Computed properties of MgCo6Sn6 (P6/mmm)

MgCo6Sn6 was built from MgCo6Ge6 (P6/mmm) by replacing Ge by Sn.

How was it computed?
We optimised the atoms and lattice with plane-wave PBEsol in VASP, keeping the symmetry. We then ran r2SCAN (VASP) on the result. For comparison we relaxed it with the machine-learned potential PET-OMat-S.

Computing times, on virtual CPUs of a shared server
Method | k-points | One run
PBEsol (VASP) | 7×7×4 | 1.9 min on 4 CPUs
r2SCAN (VASP) | 7×7×4 | 9.9 min on 2 CPUs
PET-OMat-S | n/a | under 1 s on 1 CPU
One run is the wall time to compute the 13-atom cell from scratch, at fixed geometry with those k-points, plus any analysis of its bands, orbitals and charges, which differs between methods.

The density of states is a broadened average over interpolated bands, and can be 20% or more from the value at the Fermi level itself. The properties listed below are for a state with no moment on Co.

Where are the atoms?
The crystal is hexagonal, P6/mmm (No. 191), with a = 5.287 Å, c = 8.358 Å. Its sites are Mg 1a (0, 0, 0); Co 6i (0, 1/2, 0.248); Sn 2d (1/3, 2/3, 1/2), 2c (1/3, 2/3, 0), 2e (0, 0, 0.327).

What does the calculation predict?
Property | Method and value
Formation energy (eV/atom) | PBEsol gives −0.127, PET-OMat-S gives −0.042
Volume per atom (Å³) | PBEsol gives 15.56, PET-OMat-S gives 16.26
Bulk modulus (GPa) | PET-OMat-S gives 122
Density of states within 0.4 eV of E_F (states/eV per atom) | PBEsol gives 0.79, r2SCAN gives 0.64

It has no band gap in PBEsol, and the states at the Fermi level are mainly Co d.

What is known of its stability?
At 0 K, PET-OMat-S finds it unstable, with imaginary vibration at the zone centre (down to 28i cm⁻¹).